Relaxed structures: CuNi2O3

The Ni and Cu atoms of CuNi2O3 were arranged in different patterns on the sites that they share. All patterns used one cell of 12 atoms with 6 of these sites, and the atoms and the lattice relaxed.

CuNi2O3 (I4/mmm), spin-polarized, relaxed in PBE (VASP):
{"group": "I4/mmm", "cell": {"a": 2.936, "c": 13.138}, "sites": [["Cu", "2b", 0, 0, 0.5], ["Ni", "4e", 0, 0, 0.167], ["O", "2a", 0, 0, 0], ["O", "4e", 0, 0, 0.3232]]}
